Relaxed structures: Li7O2Br3

In Li7O2Br3, every Br atom was replaced by Cl or I. Each began in the structure of Li7O2Br3, and the atoms and the lattice relaxed within its symmetry.

Li7O2Br3 (I4/mmm), relaxed in PBEsol (VASP):
{"group": "I4/mmm", "cell": {"a": 3.914, "c": 21.385}, "sites": [["Br", "2b", 0, 0, 0.5], ["Br", "4e", 0, 0, 0.3109], ["Li", "2a", 0, 0, 0], ["Li", "4e", 0, 0, 0.1804], ["Li", "8g", 0, 0.5, 0.093], ["O", "4e", 0, 0, 0.092]]}

Li7O2Br3 (I4/mmm), relaxed in vdW-DF3-opt1 (Quantum ESPRESSO):
{"group": "I4/mmm", "cell": {"a": 3.917, "c": 21.384}, "sites": [["Br", "2b", 0, 0, 0.5], ["Br", "4e", 0, 0, 0.3107], ["Li", "2a", 0, 0, 0], ["Li", "4e", 0, 0, 0.1805], ["Li", "8g", 0, 0.5, 0.0931], ["O", "4e", 0, 0, 0.092]]}

Li7O2Br3 (I4/mmm), relaxed in r2SCAN (VASP):
{"group": "I4/mmm", "cell": {"a": 3.926, "c": 21.513}, "sites": [["Br", "2b", 0, 0, 0.5], ["Br", "4e", 0, 0, 0.3117], ["Li", "2a", 0, 0, 0], ["Li", "4e", 0, 0, 0.1793], ["Li", "8g", 0, 0.5, 0.0928], ["O", "4e", 0, 0, 0.0917]]}

Li7O2Br3 (I4/mmm), relaxed in WC (SIESTA):
{"group": "I4/mmm", "cell": {"a": 3.948, "c": 21.486}, "sites": [["Br", "2b", 0, 0, 0.5], ["Br", "4e", 0, 0, 0.3111], ["Li", "2a", 0, 0, 0], ["Li", "4e", 0, 0, 0.1817], ["Li", "8g", 0, 0.5, 0.0931], ["O", "4e", 0, 0, 0.0923]]}

Li7O2Cl3 (I4/mmm), relaxed in vdW-DF3-opt1 (Quantum ESPRESSO):
{"group": "I4/mmm", "cell": {"a": 3.814, "c": 20.327}, "sites": [["Cl", "2b", 0, 0, 0.5], ["Cl", "4e", 0, 0, 0.3098], ["Li", "2a", 0, 0, 0], ["Li", "4e", 0, 0, 0.188], ["Li", "8g", 0, 0.5, 0.0952], ["O", "4e", 0, 0, 0.0948]]}

Li7O2Cl3 (I4/mmm), relaxed in r2SCAN (VASP):
{"group": "I4/mmm", "cell": {"a": 3.818, "c": 20.377}, "sites": [["Cl", "2b", 0, 0, 0.5], ["Cl", "4e", 0, 0, 0.3103], ["Li", "2a", 0, 0, 0], ["Li", "4e", 0, 0, 0.1872], ["Li", "8g", 0, 0.5, 0.0947], ["O", "4e", 0, 0, 0.0945]]}

Li7O2Cl3 (I4/mmm), relaxed in WC (SIESTA):
{"group": "I4/mmm", "cell": {"a": 3.848, "c": 20.502}, "sites": [["Cl", "2b", 0, 0, 0.5], ["Cl", "4e", 0, 0, 0.3104], ["Li", "2a", 0, 0, 0], ["Li", "4e", 0, 0, 0.1885], ["Li", "8g", 0, 0.5, 0.0951], ["O", "4e", 0, 0, 0.0949]]}

Li7O2I3 (I4/mmm), relaxed in vdW-DF3-opt1 (Quantum ESPRESSO):
{"group": "I4/mmm", "cell": {"a": 4.088, "c": 23.387}, "sites": [["I", "2b", 0, 0, 0.5], ["I", "4e", 0, 0, 0.3136], ["Li", "2a", 0, 0, 0], ["Li", "4e", 0, 0, 0.1662], ["Li", "8g", 0, 0.5, 0.089], ["O", "4e", 0, 0, 0.0866]]}

Li7O2I3 (I4/mmm), relaxed in r2SCAN (VASP):
{"group": "I4/mmm", "cell": {"a": 4.103, "c": 23.772}, "sites": [["I", "2b", 0, 0, 0.5], ["I", "4e", 0, 0, 0.3161], ["Li", "2a", 0, 0, 0], ["Li", "4e", 0, 0, 0.1636], ["Li", "8g", 0, 0.5, 0.0877], ["O", "4e", 0, 0, 0.0854]]}

Li7O2I3 (I4/mmm), relaxed in WC (SIESTA):
{"group": "I4/mmm", "cell": {"a": 4.122, "c": 23.141}, "sites": [["I", "2b", 0, 0, 0.5], ["I", "4e", 0, 0, 0.3124], ["Li", "2a", 0, 0, 0], ["Li", "4e", 0, 0, 0.1699], ["Li", "8g", 0, 0.5, 0.0902], ["O", "4e", 0, 0, 0.088]]}

Li7O2I3 (I4/mmm), held on the lattice of Li7O2Br3, relaxed in PBEsol (VASP):
{"group": "I4/mmm", "cell": {"a": 3.914, "c": 21.385}, "sites": [["I", "2b", 0, 0, 0.5], ["I", "4e", 0, 0, 0.3096], ["Li", "2a", 0, 0, 0], ["Li", "4e", 0, 0, 0.176], ["Li", "8g", 0, 0.5, 0.0926], ["O", "4e", 0, 0, 0.0905]]}

Li7O2I3 (I4/mmm), held on the lattice of Li7O2Br3, relaxed in vdW-DF3-opt1 (Quantum ESPRESSO):
{"group": "I4/mmm", "cell": {"a": 3.917, "c": 21.383}, "sites": [["I", "2b", 0, 0, 0.5], ["I", "4e", 0, 0, 0.3097], ["Li", "2a", 0, 0, 0], ["Li", "4e", 0, 0, 0.176], ["Li", "8g", 0, 0.5, 0.0926], ["O", "4e", 0, 0, 0.0905]]}

Li7O2I3 (I4/mmm), held on the lattice of Li7O2Br3, relaxed in r2SCAN (VASP):
{"group": "I4/mmm", "cell": {"a": 3.925, "c": 21.508}, "sites": [["I", "2b", 0, 0, 0.5], ["I", "4e", 0, 0, 0.3104], ["Li", "2a", 0, 0, 0], ["Li", "4e", 0, 0, 0.1758], ["Li", "8g", 0, 0.5, 0.0925], ["O", "4e", 0, 0, 0.0905]]}

Li7O2I3 (I4/mmm), held on the lattice of Li7O2Br3, relaxed in WC (SIESTA):
{"group": "I4/mmm", "cell": {"a": 3.948, "c": 21.484}, "sites": [["I", "2b", 0, 0, 0.5], ["I", "4e", 0, 0, 0.31], ["Li", "2a", 0, 0, 0], ["Li", "4e", 0, 0, 0.1769], ["Li", "8g", 0, 0.5, 0.0926], ["O", "4e", 0, 0, 0.0907]]}
